La4Au2CuAgAl12 (I4mm)

This crystal was modelled from La2AuAgAl6 (P4mm; itself made from La2AuCuAl6 by substitution) by replacing 50% of the Ag by Cu in an ordered pattern.

VASP relaxed the cell in PBEsol, with PBE PAW potentials (Al, Cu, Ag, La, Au), a 500 eV cutoff, Gaussian smearing of 0.1 eV. A copy was also relaxed with the machine-learned potential PET-OMat-S.

Computing times, on virtual CPUs of a shared server
Method | k-points | One run
PBEsol (VASP) | 5×5×5 | 3 min on 8 CPUs
r2SCAN (VASP) | 5×5×5 | 14 min on 12 CPUs
PET-OMat-S | n/a | under 1 s on 1 CPU
One run is the wall time to compute the 20-atom cell from scratch, at fixed geometry with those k-points, plus any analysis of its bands, orbitals and charges, which differs between methods.

The density of states is a broadened average over interpolated bands, and can be 20% or more from the value at the Fermi level itself.

Property | PBEsol | PET-OMat-S
Formation energy (eV/atom) | −0.568 | −0.568
Volume per atom (Å³) | 20.18 | 20.79
Bulk modulus (GPa) | n/a | 81
Density of states within 0.4 eV of E_F (states/eV per atom) | 0.29 | n/a

It has no band gap in PBEsol. PBE+D3(BJ) in the program GPAW has no result, as it didn't converge within the allowed steps.

At 0 K, PET-OMat-S finds no imaginary vibration in a supercell of 80 atoms.

The crystal is tetragonal (I4mm). Its primitive cell in extended XYZ format, in Å:
20
Lattice="-6.1244 0 0 0 0 -6.1244 3.0622 -10.759 3.0622" pbc="T T T"
Al 1.468 -8.092 1.595
Al -1.468 -8.092 -1.595
Al -1.545 -2.665 -4.607
Al -4.579 -2.665 -1.517
Al -1.468 -8.092 1.595
Al 1.468 -8.092 -1.595
Al -4.579 -2.665 -4.607
Al -1.545 -2.665 -1.517
Al 0 -6.484 0
Al -3.062 -6.484 -3.062
Al 0 -1.085 -3.062
Al -3.062 -1.016 0
Cu 0 -9.388 -3.062
Ag -3.062 -9.328 0
La 0 -0.06 0
La -3.062 -0.06 -3.062
La 0 -5.422 -3.062
La -3.062 -5.492 0
Au 0 -3.997 0
Au -3.062 -3.997 -3.062